Relaxed structures: LaB6

One point defect at a time was put into LaB6: B vacancy; La vacancy; O interstitial. The perfect cell has 28 atoms. Its lattice was held, and the atoms relaxed.

A neutral O interstitial in LaB6 (Pm-3m), 28-atom cell, relaxed in PBEsol (VASP):
{"group": "Imm2", "cell": {"a": 8.262, "b": 8.262, "c": 8.262}, "sites": [["B", "4d", 0, 0.0996, 0.0138], ["B", "4d", 0, 0.136, 0.4808], ["B", "4d", 0, 0.2409, 0.656], ["B", "4d", 0, 0.2421, 0.8551], ["B", "4d", 0, 0.2632, 0.155], ["B", "4d", 0, 0.2923, 0.3531], ["B", "4d", 0, 0.4006, 0.9956], ["B", "4d", 0, 0.4044, 0.5251], ["B", "8e", 0.1493, 0.2482, 0.005], ["B", "8e", 0.153, 0.2644, 0.5027], ["La", "4c", 0.2401, 0.5, 0.7478], ["La", "4c", 0.2495, 0, 0.7576], ["O", "2a", 0, 0, 0.3845]]}
